Relaxed structures: CdTiPAs

The amount of O in CdTiPAs was varied, by putting it in place of one P atom in cells of 32 and 16 atoms. In each cell the atoms and the lattice relaxed.

O substituting for P in CdTiPAs (R3m), 12.5% O, relaxed in PBEsol (VASP):
{"group": "R3m", "cell": {"a": 8.335, "c": 37.912}, "sites": [["As", "3a", 0, 0, 0.4238], ["As", "3a", 0, 0, 0.9344], ["As", "9b", 0.0009, 0.5004, 0.4363], ["As", "9b", 0.006, 0.503, 0.9311], ["Cd", "3a", 0, 0, 0.0068], ["Cd", "3a", 0, 0, 0.4928], ["Cd", "9b", 0.0112, 0.5056, 0.5076], ["Cd", "9b", 0.1676, 0.3352, 0.3359], ["O", "3a", 0, 0, 0.1951], ["P", "3a", 0, 0, 0.69], ["P", "9b", 0.0213, 0.5106, 0.1897], ["P", "9b", 0.1687, 0.3375, 0.0227], ["Ti", "3a", 0, 0, 0.241], ["Ti", "3a", 0, 0, 0.7501], ["Ti", "9b", 0.0085, 0.5043, 0.7492], ["Ti", "9b", 0.1673, 0.3346, 0.5829]]}

O substituting for P in CdTiPAs (R3m), 25% O, relaxed in PBEsol (VASP):
{"group": "R3m", "cell": {"a": 7.992, "c": 19.627}, "sites": [["As", "3a", 0, 0, 0.8334], ["As", "9b", 0.1723, 0.3447, 0.2137], ["Cd", "3a", 0, 0, 0.9625], ["Cd", "9b", 0.171, 0.342, 0.355], ["O", "3a", 0, 0, 0.3979], ["P", "9b", 0.1909, 0.3819, 0.7105], ["Ti", "3a", 0, 0, 0.4881], ["Ti", "9b", 0.1798, 0.3595, 0.8268]]}
